Relaxed structures: Na3PSe4

In Na3PSe4, every Se atom was replaced by S or Te. Each began in the structure of Na3PSe4, and the atoms and the lattice relaxed within its symmetry.

Na3PSe4 (Pmn21), relaxed in HSE06 (VASP):
{"group": "Pmn2_1", "cell": {"a": 8.87, "b": 7.637, "c": 7.122}, "sites": [["Na", "2a", 0, 0.8558, 0.0148], ["Na", "4b", 0.2383, 0.6966, 0.5378], ["P", "2a", 0, 0.1939, 0.534], ["Se", "2a", 0, 0.1952, 0.8422], ["Se", "2a", 0, 0.925, 0.4235], ["Se", "4b", 0.2041, 0.3308, 0.4362]]}

Na3PS4 (Pmn21), relaxed in HSE06 (VASP):
{"group": "Pmn2_1", "cell": {"a": 8.428, "b": 7.259, "c": 6.79}, "sites": [["Na", "2a", 0, 0.8588, 0.0215], ["Na", "4b", 0.2419, 0.6901, 0.5349], ["P", "2a", 0, 0.1896, 0.5337], ["S", "2a", 0, 0.1931, 0.8332], ["S", "2a", 0, 0.9256, 0.4314], ["S", "4b", 0.1991, 0.3216, 0.4365]]}

Na3PS4 (Pmn21), relaxed in PBEsol (VASP):
{"group": "Pmn2_1", "cell": {"a": 8.351, "b": 7.255, "c": 6.75}, "sites": [["Na", "2a", 0, 0.8546, 0.019], ["Na", "4b", 0.2401, 0.6935, 0.5363], ["P", "2a", 0, 0.1923, 0.5338], ["S", "2a", 0, 0.1908, 0.8364], ["S", "2a", 0, 0.9285, 0.4257], ["S", "4b", 0.2017, 0.3269, 0.4376]]}

Na3PTe4 (Pmn21), relaxed in PBEsol (VASP):
{"group": "Pmn2_1", "cell": {"a": 8.836, "b": 7.028, "c": 8.31}, "sites": [["Na", "2a", 0, 0.617, 0.1102], ["Na", "4b", 0.2207, 0.8521, 0.6401], ["P", "2a", 0, 0.3103, 0.4738], ["Te", "2a", 0, 0.2243, 0.7681], ["Te", "2a", 0, 0.9864, 0.3533], ["Te", "4b", 0.2322, 0.4988, 0.3886]]}

Na3PTe4 (Pmn21), relaxed in r2SCAN (VASP):
{"group": "Pmn2_1", "cell": {"a": 8.939, "b": 7.188, "c": 8.28}, "sites": [["Na", "2a", 0, 0.6091, 0.1173], ["Na", "4b", 0.2182, 0.8443, 0.6288], ["P", "2a", 0, 0.2971, 0.482], ["Te", "2a", 0, 0.2045, 0.7726], ["Te", "2a", 0, 0.9946, 0.3392], ["Te", "4b", 0.2251, 0.4813, 0.397]]}

Na3PS4 (Pmn21), held on the lattice of Na3PSe4, relaxed in HSE06 (VASP):
{"group": "Pmn2_1", "cell": {"a": 8.858, "b": 7.639, "c": 7.129}, "sites": [["Na", "2a", 0, 0.8808, 0.0297], ["Na", "4b", 0.2432, 0.6877, 0.5301], ["P", "2a", 0, 0.188, 0.5335], ["S", "2a", 0, 0.1978, 0.8223], ["S", "2a", 0, 0.932, 0.4426], ["S", "4b", 0.191, 0.3116, 0.4371]]}

Na3PS4 (Pmn21), held on the lattice of Na3PSe4, relaxed in PBEsol (VASP):
{"group": "Pmn2_1", "cell": {"a": 8.743, "b": 7.604, "c": 7.11}, "sites": [["Na", "2a", 0, 0.8784, 0.0278], ["Na", "4b", 0.2432, 0.6869, 0.5311], ["P", "2a", 0, 0.1881, 0.5337], ["S", "2a", 0, 0.1974, 0.8244], ["S", "2a", 0, 0.9303, 0.4408], ["S", "4b", 0.1944, 0.3134, 0.4369]]}

Na3PS4 (Pmn21), held on the lattice of Na3PSe4, relaxed in r2SCAN (VASP):
{"group": "Pmn2_1", "cell": {"a": 8.878, "b": 7.612, "c": 7.057}, "sites": [["Na", "2a", 0, 0.8756, 0.0237], ["Na", "4b", 0.2433, 0.6879, 0.5303], ["P", "2a", 0, 0.188, 0.5345], ["S", "2a", 0, 0.1981, 0.8268], ["S", "2a", 0, 0.9303, 0.4428], ["S", "4b", 0.1911, 0.3128, 0.4371]]}
